Relaxed structures: KGaSi

In KGaSi, every Ga atom was replaced by Al, In or Tl. Each began in the structure of KGaSi, and the atoms and the lattice relaxed within its symmetry.

KGaSi (P-6m2), relaxed in PBEsol (Quantum ESPRESSO):
{"group": "P-6m2", "cell": {"a": 4.138, "c": 5.364}, "sites": [["Ga", "1d", "1/3", "2/3", 0.5], ["K", "1a", 0, 0, 0], ["Si", "1f", "2/3", "1/3", 0.5]]}

KGaSi (P-6m2), relaxed in GAM (VASP):
{"group": "P-6m2", "cell": {"a": 4.211, "c": 5.514}, "sites": [["Ga", "1d", "1/3", "2/3", 0.5], ["K", "1a", 0, 0, 0], ["Si", "1f", "2/3", "1/3", 0.5]]}

KGaSi (P-6m2), relaxed in r2SCAN+D4 (VASP):
{"group": "P-6m2", "cell": {"a": 4.138, "c": 5.397}, "sites": [["Ga", "1d", "1/3", "2/3", 0.5], ["K", "1a", 0, 0, 0], ["Si", "1f", "2/3", "1/3", 0.5]]}

KAlSi (P-6m2), relaxed in PBEsol (Quantum ESPRESSO):
{"group": "P-6m2", "cell": {"a": 4.216, "c": 5.421}, "sites": [["Al", "1d", "1/3", "2/3", 0.5], ["K", "1a", 0, 0, 0], ["Si", "1f", "2/3", "1/3", 0.5]]}

KAlSi (P-6m2), relaxed in GAM (VASP):
{"group": "P-6m2", "cell": {"a": 4.218, "c": 5.525}, "sites": [["Al", "1d", "1/3", "2/3", 0.5], ["K", "1a", 0, 0, 0], ["Si", "1f", "2/3", "1/3", 0.5]]}

KAlSi (P-6m2), relaxed in r2SCAN+D4 (VASP):
{"group": "P-6m2", "cell": {"a": 4.216, "c": 5.467}, "sites": [["Al", "1d", "1/3", "2/3", 0.5], ["K", "1a", 0, 0, 0], ["Si", "1f", "2/3", "1/3", 0.5]]}

KInSi (P-6m2), relaxed in PBEsol (Quantum ESPRESSO):
{"group": "P-6m2", "cell": {"a": 4.434, "c": 5.419}, "sites": [["In", "1d", "1/3", "2/3", 0.5], ["K", "1a", 0, 0, 0], ["Si", "1f", "2/3", "1/3", 0.5]]}

KInSi (P-6m2), relaxed in GAM (VASP):
{"group": "P-6m2", "cell": {"a": 4.502, "c": 5.612}, "sites": [["In", "1d", "1/3", "2/3", 0.5], ["K", "1a", 0, 0, 0], ["Si", "1f", "2/3", "1/3", 0.5]]}

KInSi (P-6m2), relaxed in r2SCAN+D4 (VASP):
{"group": "P-6m2", "cell": {"a": 4.446, "c": 5.453}, "sites": [["In", "1d", "1/3", "2/3", 0.5], ["K", "1a", 0, 0, 0], ["Si", "1f", "2/3", "1/3", 0.5]]}

KTlSi (P-6m2), relaxed in GAM (VASP):
{"group": "P-6m2", "cell": {"a": 4.599, "c": 5.591}, "sites": [["K", "1a", 0, 0, 0], ["Si", "1f", "2/3", "1/3", 0.5], ["Tl", "1d", "1/3", "2/3", 0.5]]}

KTlSi (P-6m2), relaxed in r2SCAN+D4 (VASP):
{"group": "P-6m2", "cell": {"a": 4.505, "c": 5.404}, "sites": [["K", "1a", 0, 0, 0], ["Si", "1f", "2/3", "1/3", 0.5], ["Tl", "1d", "1/3", "2/3", 0.5]]}

KAlSi (P-6m2), held on the lattice of KGaSi, relaxed in r2SCAN (VASP):
{"group": "P-6m2", "cell": {"a": 4.147, "c": 5.445}, "sites": [["Al", "1d", "1/3", "2/3", 0.5], ["K", "1a", 0, 0, 0], ["Si", "1f", "2/3", "1/3", 0.5]]}

KAlSi (P-6m2), held on the lattice of KGaSi, relaxed in PBEsol (Quantum ESPRESSO):
{"group": "P-6m2", "cell": {"a": 4.137, "c": 5.363}, "sites": [["Al", "1d", "1/3", "2/3", 0.5], ["K", "1a", 0, 0, 0], ["Si", "1f", "2/3", "1/3", 0.5]]}

KAlSi (P-6m2), held on the lattice of KGaSi, relaxed in GAM (VASP):
{"group": "P-6m2", "cell": {"a": 4.21, "c": 5.514}, "sites": [["Al", "1d", "1/3", "2/3", 0.5], ["K", "1a", 0, 0, 0], ["Si", "1f", "2/3", "1/3", 0.5]]}

KAlSi (P-6m2), held on the lattice of KGaSi, relaxed in r2SCAN+D4 (VASP):
{"group": "P-6m2", "cell": {"a": 4.138, "c": 5.397}, "sites": [["Al", "1d", "1/3", "2/3", 0.5], ["K", "1a", 0, 0, 0], ["Si", "1f", "2/3", "1/3", 0.5]]}
